Relaxed structures: Al

In pure Al, a fraction x of the Al atoms was replaced by Ni. Every composition used one cell of 6 atoms, and the atoms and the lattice relaxed.

Al (C2/m), relaxed in PBE (VASP):
{"group": "C2/m", "cell": {"a": 4.938, "b": 2.848, "c": 2.866, "beta": 125.14}, "sites": [["Al", "2a", 0, 0, 0]]}

Al2Ni (C2/c), relaxed in PBE (VASP):
{"group": "C2/c", "cell": {"a": 4.543, "b": 7.881, "c": 4.836, "beta": 111.05}, "sites": [["Al", "4e", 0, 0.2307, 0.25], ["Al", "4e", 0, 0.4279, 0.75], ["Ni", "4e", 0, 0.0967, 0.75]]}

AlNi (C2/m), relaxed in PBE (VASP):
{"group": "C2/m", "cell": {"a": 4.622, "b": 7.638, "c": 4.672, "beta": 115.53}, "sites": [["Al", "2b", 0, 0.5, 0], ["Al", "4h", 0, 0.3243, 0.5], ["Ni", "2c", 0, 0, 0.5], ["Ni", "4g", 0, 0.1698, 0]]}

AlNi5 (C2/m), spin-polarized, relaxed in PBE (VASP):
{"group": "C2/m", "cell": {"a": 4.338, "b": 7.561, "c": 4.329, "beta": 109.25}, "sites": [["Al", "2d", 0, 0.5, 0.5], ["Ni", "2a", 0, 0, 0], ["Ni", "4g", 0, 0.331, 0], ["Ni", "4h", 0, 0.1659, 0.5]]}

Ni (I4/mmm), spin-polarized, relaxed in PBE (VASP):
{"group": "I4/mmm", "cell": {"a": 2.487, "c": 3.517}, "sites": [["Ni", "2a", 0, 0, 0]]}
